Computed properties of MgTiCl6 (P3)

This crystal was built from MgTiF6 (R-3) by replacing F by Cl, then rearranging the Mg and Ti atoms into a pattern of space group P3.

Structure relaxed by HSE06 in our DFT code. Also run on that structure: G0W0@r2SCAN (VASP). Relaxed separately: r2SCAN (our DFT code).

Computing times, on virtual CPUs of a shared AMD EPYC server
Method | k-points | One run
HSE06 (our DFT code) | 4×4×1 | 2.4 min on 2 CPUs
r2SCAN (our DFT code) | 4×4×1 | 69 s on 1 CPU
MS2 (VASP) | 4×4×1 | not given
mBEEF (VASP) | 4×4×1 | not given
HISS (our DFT code) | 3×3×1 | 2.2 min on 2 CPUs
G0W0@r2SCAN (VASP) | 4×4×1 | not given
evGW0@r2SCAN (VASP) | 2×2×1 | not given
One run is the wall time to compute the 24-atom cell from scratch, at fixed geometry with those k-points, plus any analysis of its bands, orbitals and charges, which differs between methods. Semilocal runs correct the energies, forces and stresses of HISS (our DFT code) for a coarse k-mesh, and a single run's time leaves them out.

An atom moved by 2.5 Å as the cell relaxed, so its bonds may not be those that it was built with. A machine-learned potential finds that this structure, once disturbed, distorts and gains at least 45 meV per atom. The G0W0@r2SCAN gap is rough, as its basis and k-mesh aren't fully converged.

The crystal is trigonal, P3 (No. 143), with a = 6.309 Å, c = 17.430 Å. Its sites are Cl 3d (0.3332, 0.3259, 0.4054), 3d (0.2904, 0.3248, 0.7755), 3d (0.0206, 0.6486, 0.0897), 3d (0.0162, 0.3792, 0.6176), 3d (0.3165, 0.0259, 0.9275), 3d (0.0258, 0.3529, 0.2420); Mg 1c (2/3, 1/3, 0.0064), 1a (0, 0, 0.3451), 1c (2/3, 1/3, 0.3462); Ti 1b (1/3, 2/3, 0.6744), 1a (0, 0, 0.8489), 1b (1/3, 2/3, 0.1653).

Property | HSE06 | G0W0@r2SCAN | r2SCAN
Band gap (eV) | 2.70 | 4.12 | 1.46
Formation energy (eV/atom) | −1.712 | n/a | −1.861
Volume per atom (Å³) | 25.04 | n/a | 23.75
Harmonic-mean electron mass (m_e) | n/a | n/a | 3.720

In HSE06 the gap is indirect. The self-consistent evGW0@r2SCAN in the program VASP gives a band gap of 4.76 eV.

At 0 K, the machine-learned potential PET-OMAD-S finds no imaginary vibration at the zone centre. In HSE06 another ordering, of space group P-3, lies 56 meV/atom lower.